Relaxed structures: MgZn2S2Se

In MgZn2S2Se, every Mg atom was replaced by Be, Ca or Cd. Each began in the structure of MgZn2S2Se, and the atoms and the lattice relaxed within its symmetry.

MgZn2S2Se (P3m1), relaxed in PBEsol+D3(BJ) (GPAW):
{"group": "P3m1", "cell": {"a": 3.881, "c": 9.553}, "sites": [["Mg", "1b", "1/3", "2/3", 0.3424], ["S", "1a", 0, 0, 0.7445], ["S", "1c", "2/3", "1/3", 0.4304], ["Se", "1b", "1/3", "2/3", 0.0759], ["Zn", "1a", 0, 0, 0.9848], ["Zn", "1c", "2/3", "1/3", 0.672]]}

BeZn2S2Se (P3m1), relaxed in PBEsol (VASP):
{"group": "P3m1", "cell": {"a": 3.735, "c": 9.223}, "sites": [["Be", "1b", "1/3", "2/3", 0.3423], ["S", "1a", 0, 0, 0.7465], ["S", "1c", "2/3", "1/3", 0.4059], ["Se", "1b", "1/3", "2/3", 0.1024], ["Zn", "1a", 0, 0, 0.9952], ["Zn", "1c", "2/3", "1/3", 0.6576]]}

BeZn2S2Se (P3m1), relaxed in PBEsol+D3(BJ) (GPAW):
{"group": "P3m1", "cell": {"a": 3.698, "c": 9.149}, "sites": [["Be", "1b", "1/3", "2/3", 0.343], ["S", "1a", 0, 0, 0.7465], ["S", "1c", "2/3", "1/3", 0.4057], ["Se", "1b", "1/3", "2/3", 0.1028], ["Zn", "1a", 0, 0, 0.9949], ["Zn", "1c", "2/3", "1/3", 0.6572]]}

CaZn2S2Se (P3m1), unstable to distortion according to a learned potential, relaxed in PBEsol+D3(BJ) (GPAW):
{"group": "P3m1", "cell": {"a": 3.956, "c": 10.124}, "sites": [["Ca", "1b", "1/3", "2/3", 0.3358], ["S", "1a", 0, 0, 0.7466], ["S", "1c", "2/3", "1/3", 0.4549], ["Se", "1b", "1/3", "2/3", 0.0575], ["Zn", "1a", 0, 0, 0.9731], ["Zn", "1c", "2/3", "1/3", 0.6821]]}

CdZn2S2Se (P3m1), relaxed in PBEsol (VASP):
{"group": "P3m1", "cell": {"a": 3.957, "c": 9.766}, "sites": [["Cd", "1b", "1/3", "2/3", 0.3377], ["S", "1a", 0, 0, 0.7457], ["S", "1c", "2/3", "1/3", 0.4387], ["Se", "1b", "1/3", "2/3", 0.0697], ["Zn", "1a", 0, 0, 0.9827], ["Zn", "1c", "2/3", "1/3", 0.6754]]}

CdZn2S2Se (P3m1), relaxed in PBEsol+D3(BJ) (GPAW):
{"group": "P3m1", "cell": {"a": 3.913, "c": 9.669}, "sites": [["Cd", "1b", "1/3", "2/3", 0.3373], ["S", "1a", 0, 0, 0.7455], ["S", "1c", "2/3", "1/3", 0.4386], ["Se", "1b", "1/3", "2/3", 0.0701], ["Zn", "1a", 0, 0, 0.9828], ["Zn", "1c", "2/3", "1/3", 0.6758]]}

CdZn2S2Se (P3m1), held on the lattice of MgZn2S2Se, relaxed in PBEsol (VASP):
{"group": "P3m1", "cell": {"a": 3.92, "c": 9.641}, "sites": [["Cd", "1b", "1/3", "2/3", 0.3374], ["S", "1a", 0, 0, 0.7451], ["S", "1c", "2/3", "1/3", 0.4389], ["Se", "1b", "1/3", "2/3", 0.0694], ["Zn", "1a", 0, 0, 0.9829], ["Zn", "1c", "2/3", "1/3", 0.6763]]}

CdZn2S2Se (P3m1), held on the lattice of MgZn2S2Se, relaxed in PBEsol+D3(BJ) (GPAW):
{"group": "P3m1", "cell": {"a": 3.881, "c": 9.553}, "sites": [["Cd", "1b", "1/3", "2/3", 0.3371], ["S", "1a", 0, 0, 0.7448], ["S", "1c", "2/3", "1/3", 0.4387], ["Se", "1b", "1/3", "2/3", 0.0697], ["Zn", "1a", 0, 0, 0.9829], ["Zn", "1c", "2/3", "1/3", 0.6767]]}
